Crystal record: MgIn2Sn (Cmmm)

MgIn2Sn was modelled from In3Sn (Cmmm; itself made from In by substitution) by replacing 33.3% of the In by Mg in an ordered pattern.

Structure relaxed by PBE in a DFT program. Relaxed separately: the machine-learned potential PET-OMat-S and r2SCAN.

Computing times, on virtual CPUs of a shared Intel Xeon (Granite Rapids) server
Method | k-points | One run
PBE | 7×7×11 | 36 s on 1 CPU
r2SCAN | 7×7×11 | 67 s on 1 CPU
PET-OMat-S | n/a | under 1 s on 1 CPU
One run is the wall time to compute the 4-atom cell from scratch, at fixed geometry with those k-points, plus any analysis of its bands, orbitals and charges, which differs between methods.

The density of states is a broadened average over interpolated bands, and can be 20% or more from the value at the Fermi level itself. PBE: This metal's shear constants change too much with the k-mesh or smearing to give.

The crystal is orthorhombic (Cmmm). Its primitive cell in extended XYZ format, in Å:
4
Lattice="0 -3.245 4.7425 0 -3.245 -4.7425 3.3573 0 0" pbc="T T T"
Mg 0 0 0
In 1.679 -1.623 -2.371
In 1.679 -1.623 2.371
Sn 0 -3.245 0

Property | Method and value
Formation energy (eV/atom) | PBE gives −0.036, PET-OMat-S gives −0.056, r2SCAN gives −0.014
Volume per atom (Å³) | PBE gives 25.83, PET-OMat-S gives 25.87, r2SCAN gives 24.91
Bulk modulus (GPa) | PBE gives 40, PET-OMat-S gives 41, r2SCAN gives 46
Density of states within 0.4 eV of E_F (states/eV per atom) | PBE gives 0.42, r2SCAN gives 0.39

It has no band gap in PBE. With 9×9×14 k-points in place of 7×7×11, PBE gives a density of states within 0.4 eV of E_F of 0.46 states/eV per atom.

At 0 K, PBE finds no imaginary vibration at the zone centre.